Orthorhombic CsNaLi2Cl6 from first principles

CsNaLi2Cl6 was modelled from KNaLi2Cl6 (Pmm2; itself made from KAgCl3 by substitution) by replacing K by Cs.

The geometry is from PBEsol (GPAW, 550 eV cutoff) under symmetry constraints. Values from the machine-learned potential PET-OMAD-S follow a separate relaxation.

Computing times, on virtual CPUs of a shared server
Method | k-points | One run
PBEsol (GPAW) | 8×3×7 | 2.8 min on 4 CPUs
PET-OMAD-S | n/a | under 1 s on 1 CPU
One run is the wall time to compute the 10-atom cell from scratch, at fixed geometry with those k-points, plus any analysis of its bands, orbitals and charges, which differs between methods.

An atom moved by 0.8 Å as the cell relaxed, so its bonds may not be those that it was built with. The cell's proportions changed by 40% as it relaxed. A machine-learned potential finds that this structure, once disturbed, distorts and gains at least 22 meV per atom.

Property | PBEsol | PET-OMAD-S
Formation energy (eV/atom) | −1.342 | −1.324
Volume per atom (Å³) | 24.56 | 24.52

It has no band gap in PBEsol.

At 0 K, PET-OMAD-S finds it unstable, with imaginary vibration at the zone centre (down to 174i cm⁻¹).

data_CsNaLi2Cl6
_symmetry_space_group_name_H-M 'Pmm2'
_symmetry_Int_Tables_number 25
_cell_length_a 4.191
_cell_length_b 9.884
_cell_length_c 5.928
_cell_angle_alpha 90
_cell_angle_beta 90
_cell_angle_gamma 90
loop_
_atom_site_label
_atom_site_fract_x
_atom_site_fract_y
_atom_site_fract_z
Li1 0 0.2645 0.4649
Na1 0.5 0 0.9512
Cl1 0 0 0.4059
Cl2 0 0.1883 0.0689
Cl3 0.5 0.2113 0.6384
Cl4 0 0.5 0.4527
Cs1 0.5 0.5 0.9698

Na has 6 Cl at 2.79 to 2.89 Å; Li has 5 Cl at 2.33 to 2.64 Å.